Crystal record: TlTe2 (C2/m)

This crystal was derived from InTe2 (C2/m) by replacing In by Tl.

The geometry is from PBEsol (our DFT code, 420 eV cutoff) under symmetry constraints. Single-point runs followed with the hybrid HSE06 (our DFT code). Values from the machine-learned potential PET-OMAD-S and r2SCAN (GPAW) follow a separate relaxation.

Computing times, on virtual CPUs of a shared AMD EPYC server
Method | k-points | One run
PBEsol (our DFT code) | 10×10×4 | 56 s on 1 CPU
r2SCAN (GPAW) | 10×10×4 | not given
HSE06 (our DFT code) | 8×8×3 | 86 s on 6 CPUs
RPA@r2SCAN (VASP) | n/a | not given
PET-OMAD-S | n/a | under 1 s on 1 CPU
One run is the wall time to compute the 6-atom cell from scratch, at fixed geometry with those k-points, plus any analysis of its bands, orbitals and charges, which differs between methods. The RPA's time for a cell covers about twenty starts of its program, on the primitive cell and several k-meshes, which count as one run.

HSE06 tends to make a metal's bands too wide and its moments too large, so a GGA is often nearer to measurement. The density of states is a broadened average over interpolated bands, and can be 20% or more from the value at the Fermi level itself.

The crystal is monoclinic (C2/m). Its primitive cell in extended XYZ format, in Å:
6
Lattice="4.0833 -2.2146 0.0752 4.0833 2.2146 0.0752 -0.4966 0 10.8027" pbc="T T T"
Tl 0.131 0 2.69
Tl 7.539 0 8.263
Te 1.9 0 9.919
Te 5.77 0 1.034
Te 2.897 0 4.442
Te 4.773 0 6.511

At 0 K, PBEsol finds a vibration that is very soft or unstable. The RPA's numerical error is about 5 meV per atom in a crystal with a clear gap and 15 in one without, or at times three times that, so it doesn't resolve smaller differences. In RPA@r2SCAN (VASP), at the PBEsol geometry and so with some strain energy, this crystal's formation energy from the elements is −0.053 eV/atom.

Property | Method and value
Formation energy (eV/atom) | PBEsol gives −0.051, PET-OMAD-S gives −0.034, r2SCAN gives −0.113
Volume per atom (Å³) | PBEsol gives 32.59, PET-OMAD-S gives 33.27, r2SCAN gives 35.11
Bulk modulus (GPa) | PET-OMAD-S gives 17
Density of states at E_F (states/eV per atom) | PBEsol gives 0.17, HSE06 gives 0.07, r2SCAN gives 0.16
Highest phonon at Γ (cm⁻¹) | PBEsol gives 150, PET-OMAD-S gives 154

It has no band gap in PBEsol, and the states at the Fermi level are mainly Te p. It has none in HSE06 either. VdW-DF2 in the program VASP has no result, as it relaxes the crystal to another structure. r2SCAN-L in the program VASP has no result, as it relaxes the crystal to another structure.